Relaxed structures: In2Al5As4Sb3

In In2Al5As4Sb3, every Sb atom was replaced by P or Bi. Each began in the structure of In2Al5As4Sb3, and the atoms and the lattice relaxed within its symmetry.

In2Al5As4P3 (R3m), relaxed in PBEsol (VASP):
{"group": "R3m", "cell": {"a": 4.032, "c": 69.328}, "sites": [["Al", "3a", 0, 0, 0.0016], ["Al", "3a", 0, 0, 0.1404], ["Al", "3a", 0, 0, 0.2876], ["Al", "3a", 0, 0, 0.4266], ["Al", "3a", 0, 0, 0.7127], ["As", "3a", 0, 0, 0.1757], ["As", "3a", 0, 0, 0.3231], ["As", "3a", 0, 0, 0.4621], ["As", "3a", 0, 0, 0.7482], ["In", "3a", 0, 0, 0.574], ["In", "3a", 0, 0, 0.8575], ["P", "3a", 0, 0, 0.0358], ["P", "3a", 0, 0, 0.6108], ["P", "3a", 0, 0, 0.8939]]}

In2Al5As4Bi3 (R3m), relaxed in PBEsol (VASP):
{"group": "R3m", "cell": {"a": 4.287, "c": 74.025}, "sites": [["Al", "3a", 0, 0, 0.281], ["Al", "3a", 0, 0, 0.5717], ["Al", "3a", 0, 0, 0.7078], ["Al", "3a", 0, 0, 0.8624], ["Al", "3a", 0, 0, 0.9984], ["As", "3a", 0, 0, 0.2477], ["As", "3a", 0, 0, 0.5383], ["As", "3a", 0, 0, 0.6745], ["As", "3a", 0, 0, 0.8291], ["Bi", "3a", 0, 0, 0.1115], ["Bi", "3a", 0, 0, 0.3884], ["Bi", "3a", 0, 0, 0.9616], ["In", "3a", 0, 0, 0.1506], ["In", "3a", 0, 0, 0.4271]]}

In2Al5As4Bi3 (R3m), held on the lattice of In2Al5As4Sb3, relaxed in r2SCAN (VASP):
{"group": "R3m", "cell": {"a": 4.246, "c": 73.047}, "sites": [["Al", "3a", 0, 0, 0.0016], ["Al", "3a", 0, 0, 0.1375], ["Al", "3a", 0, 0, 0.2923], ["Al", "3a", 0, 0, 0.4282], ["Al", "3a", 0, 0, 0.719], ["As", "3a", 0, 0, 0.1708], ["As", "3a", 0, 0, 0.3256], ["As", "3a", 0, 0, 0.4617], ["As", "3a", 0, 0, 0.7523], ["Bi", "3a", 0, 0, 0.0384], ["Bi", "3a", 0, 0, 0.6118], ["Bi", "3a", 0, 0, 0.8885], ["In", "3a", 0, 0, 0.5731], ["In", "3a", 0, 0, 0.8494]]}

In2Al5As4Bi3 (R3m), held on the lattice of In2Al5As4Sb3, relaxed in PBEsol (VASP):
{"group": "R3m", "cell": {"a": 4.24, "c": 72.891}, "sites": [["Al", "3a", 0, 0, 0.281], ["Al", "3a", 0, 0, 0.5718], ["Al", "3a", 0, 0, 0.7078], ["Al", "3a", 0, 0, 0.8626], ["Al", "3a", 0, 0, 0.9985], ["As", "3a", 0, 0, 0.2475], ["As", "3a", 0, 0, 0.5382], ["As", "3a", 0, 0, 0.6743], ["As", "3a", 0, 0, 0.8291], ["Bi", "3a", 0, 0, 0.1116], ["Bi", "3a", 0, 0, 0.3884], ["Bi", "3a", 0, 0, 0.9616], ["In", "3a", 0, 0, 0.1506], ["In", "3a", 0, 0, 0.427]]}
